Relaxed structures: WReS4

In WReS4, every W atom was replaced by Nb or Mo. Each began in the structure of WReS4, and the atoms and the lattice relaxed within its symmetry.

WReS4 (P-6m2), unstable to distortion according to a learned potential, relaxed in PBE+D3(BJ) (GPAW):
{"group": "P-6m2", "cell": {"a": 3.148, "c": 11.974}, "sites": [["Re", "1d", "1/3", "2/3", 0.5], ["S", "2g", 0, 0, 0.3698], ["S", "2h", "1/3", "2/3", 0.132], ["W", "1a", 0, 0, 0]]}

NbReS4 (P-6m2), spin-polarized, unstable to distortion according to a learned potential, relaxed in PBE+D3(BJ) (GPAW):
{"group": "P-6m2", "cell": {"a": 3.251, "c": 11.577}, "sites": [["Nb", "1a", 0, 0, 0], ["Re", "1d", "1/3", "2/3", 0.5], ["S", "2g", 0, 0, 0.3717], ["S", "2h", "1/3", "2/3", 0.1365]]}
